Computed properties of Ti6Mn3TlSn2 (Cmmm)

Ti6Mn3TlSn2 was built from Ti2MnIn (P4/mmm) by replacing 33.3% of the In by Tl in an ordered pattern, then replacing In by Sn.

The geometry is from r2SCAN (500 eV cutoff) under symmetry constraints. Values from the hybrid HSE06 and PBEsol follow a separate relaxation.

Computing times, on virtual CPUs of a shared AMD EPYC server
Method | k-points | One run
r2SCAN | 7×7×5 | 89 s on 1 CPU
PBEsol | 7×7×5 | 69 s on 1 CPU
r2SCAN (second run) | 7×7×5 | 68 s on 1 CPU
HSE06 | 7×7×5 | 51 s on 8 CPUs
One run is the wall time to compute the 12-atom cell from scratch, at fixed geometry with those k-points, plus any analysis of its bands, orbitals and charges, which differs between methods.

The properties listed below are for a state with no moment on Mn. The formation energy's elemental references include antiferromagnetic fcc Mn. HSE06 tends to make a metal's bands too wide and its moments too large, so a GGA is often nearer to measurement. The density of states is a broadened average over interpolated bands, and can be 20% or more from the value at the Fermi level itself.

The crystal is orthorhombic (Cmmm). Its primitive cell in extended XYZ format, in Å:
12
Lattice="3.0069 3.0069 0 -6.0138 3.007 0 0 0 7.2234" pbc="T T T"
Ti 0 0 1.41
Ti -3.003 3.003 1.413
Ti -0.004 3.011 1.413
Ti 0 0 5.813
Ti -3.003 3.003 5.81
Ti -0.004 3.011 5.81
Mn 1.503 1.503 0
Mn -1.504 4.511 0
Mn -1.503 1.503 0
Tl 1.503 1.503 3.612
Sn -1.507 4.514 3.612
Sn -1.5 1.5 3.612

At 0 K, r2SCAN finds no imaginary vibration at the zone centre.

Property | Method and value
Formation energy (eV/atom) | r2SCAN gives −0.099, HSE06 gives 0.195, PBEsol gives −0.234
Volume per atom (Å³) | r2SCAN gives 16.33, HSE06 gives 16.12, PBEsol gives 15.94
Bulk modulus (GPa) | PBEsol gives 127
Density of states within 0.4 eV of E_F (states/eV per atom) | r2SCAN gives 0.74, HSE06 gives 0.50, PBEsol gives 0.82

It has no band gap in r2SCAN, and the states at the Fermi level are mainly Ti d. It has none in HSE06 either. The hybrid HISS+SOC in a DFT program has no result, as it relaxes the crystal to another structure.